Relaxed structures: HfTi5AlC3

In HfTi5AlC3, one Hf atom in 4 was replaced by Zr or Nb. All runs used one cell of 40 atoms, in which the atoms and the lattice relaxed.

HfTi5AlC3 (R3m), relaxed in r2SCAN:
{"group": "R3m", "cell": {"a": 3.068, "c": 50.51}, "sites": [["Al", "3a", 0, 0, 0.4051], ["C", "3a", 0, 0, 0.0042], ["C", "3a", 0, 0, 0.1384], ["C", "3a", 0, 0, 0.8563], ["Hf", "3a", 0, 0, 0.5965], ["Ti", "3a", 0, 0, 0.2114], ["Ti", "3a", 0, 0, 0.3137], ["Ti", "3a", 0, 0, 0.4975], ["Ti", "3a", 0, 0, 0.6931], ["Ti", "3a", 0, 0, 0.7838]]}

HfTi5AlC3 (R3m), relaxed in PBEsol:
{"group": "R3m", "cell": {"a": 3.044, "c": 50.149}, "sites": [["Al", "3a", 0, 0, 0.4051], ["C", "3a", 0, 0, 0.0039], ["C", "3a", 0, 0, 0.1386], ["C", "3a", 0, 0, 0.8563], ["Hf", "3a", 0, 0, 0.5964], ["Ti", "3a", 0, 0, 0.2114], ["Ti", "3a", 0, 0, 0.3136], ["Ti", "3a", 0, 0, 0.4976], ["Ti", "3a", 0, 0, 0.693], ["Ti", "3a", 0, 0, 0.784]]}

Zr substituting for Hf in HfTi5AlC3 (R3m), 1 in 4, relaxed in r2SCAN:
{"group": "R3m", "cell": {"a": 6.137, "c": 50.614}, "sites": [["Al", "3a", 0, 0, 0.4052], ["Al", "9b", 0.0002, 0.5001, 0.4051], ["C", "3a", 0, 0, 0.0044], ["C", "3a", 0, 0, 0.1383], ["C", "3a", 0, 0, 0.856], ["C", "9b", 0, 0.5, 0.1383], ["C", "9b", 0.1667, 0.3333, 0.1895], ["C", "9b", 0.1667, 0.3334, 0.3376], ["Hf", "9b", 0.0005, 0.5002, 0.5965], ["Ti", "3a", 0, 0, 0.2112], ["Ti", "3a", 0, 0, 0.3139], ["Ti", "3a", 0, 0, 0.4974], ["Ti", "3a", 0, 0, 0.6933], ["Ti", "3a", 0, 0, 0.7838], ["Ti", "9b", 0.1667, 0.3334, 0.1171], ["Ti", "9b", 0.1668, 0.3336, 0.8307], ["Ti", "9b", 0.1669, 0.3339, 0.0266], ["Ti", "9b", 0.1671, 0.3342, 0.5444], ["Ti", "9b", 0.1672, 0.3344, 0.6474], ["Zr", "3a", 0, 0, 0.5965]]}

Zr substituting for Hf in HfTi5AlC3 (R3m), 1 in 4, relaxed in PBEsol:
{"group": "R3m", "cell": {"a": 6.088, "c": 50.244}, "sites": [["Al", "3a", 0, 0, 0.4052], ["Al", "9b", 0.0001, 0.5001, 0.4051], ["C", "3a", 0, 0, 0.0042], ["C", "3a", 0, 0, 0.1385], ["C", "3a", 0, 0, 0.8561], ["C", "9b", 0, 0.5, 0.1385], ["C", "9b", 0.1667, 0.3334, 0.1895], ["C", "9b", 0.1667, 0.3334, 0.3374], ["Hf", "9b", 0.0002, 0.5001, 0.5964], ["Ti", "3a", 0, 0, 0.2113], ["Ti", "3a", 0, 0, 0.3138], ["Ti", "3a", 0, 0, 0.4975], ["Ti", "3a", 0, 0, 0.6932], ["Ti", "3a", 0, 0, 0.7839], ["Ti", "9b", 0.1667, 0.3334, 0.1172], ["Ti", "9b", 0.1668, 0.3335, 0.8308], ["Ti", "9b", 0.1669, 0.3338, 0.0265], ["Ti", "9b", 0.1671, 0.3341, 0.5445], ["Ti", "9b", 0.1671, 0.3343, 0.6473], ["Zr", "3a", 0, 0, 0.5964]]}

Nb substituting for Hf in HfTi5AlC3 (R3m), 1 in 4, relaxed in r2SCAN:
{"group": "R3m", "cell": {"a": 6.12, "c": 50.404}, "sites": [["Al", "3a", 0, 0, 0.405], ["Al", "9b", 0.1668, 0.3336, 0.7383], ["C", "3a", 0, 0, 0.0039], ["C", "3a", 0, 0, 0.1385], ["C", "3a", 0, 0, 0.8565], ["C", "9b", 0.1667, 0.3334, 0.4718], ["C", "9b", 0.1669, 0.3338, 0.3372], ["C", "9b", 0.1669, 0.3338, 0.1898], ["Hf", "9b", 0.1674, 0.3348, 0.9297], ["Nb", "3a", 0, 0, 0.5967], ["Ti", "3a", 0, 0, 0.2116], ["Ti", "3a", 0, 0, 0.3134], ["Ti", "3a", 0, 0, 0.4977], ["Ti", "3a", 0, 0, 0.6931], ["Ti", "3a", 0, 0, 0.7838], ["Ti", "9b", 0.0002, 0.5001, 0.6929], ["Ti", "9b", 0.0004, 0.5002, 0.2117], ["Ti", "9b", 0.0004, 0.5002, 0.4977], ["Ti", "9b", 0.0012, 0.5006, 0.3134], ["Ti", "9b", 0.1667, 0.3333, 0.1172]]}

Nb substituting for Hf in HfTi5AlC3 (R3m), 1 in 4, relaxed in PBEsol:
{"group": "R3m", "cell": {"a": 6.073, "c": 50.033}, "sites": [["Al", "3a", 0, 0, 0.595], ["Al", "9b", 0.0003, 0.5001, 0.595], ["C", "3a", 0, 0, 0.1434], ["C", "3a", 0, 0, 0.8613], ["C", "3a", 0, 0, 0.9964], ["C", "9b", 0, 0.5, 0.8613], ["C", "9b", 0.0003, 0.5002, 0.9963], ["C", "9b", 0.0003, 0.5002, 0.1434], ["Hf", "9b", 0.0015, 0.5007, 0.4037], ["Nb", "3a", 0, 0, 0.4034], ["Ti", "3a", 0, 0, 0.2161], ["Ti", "3a", 0, 0, 0.307], ["Ti", "3a", 0, 0, 0.5022], ["Ti", "3a", 0, 0, 0.6867], ["Ti", "3a", 0, 0, 0.7883], ["Ti", "9b", 0.1667, 0.3334, 0.5494], ["Ti", "9b", 0.1668, 0.3337, 0.6405], ["Ti", "9b", 0.1669, 0.3337, 0.8356], ["Ti", "9b", 0.167, 0.3339, 0.1215], ["Ti", "9b", 0.1674, 0.3348, 0.02]]}
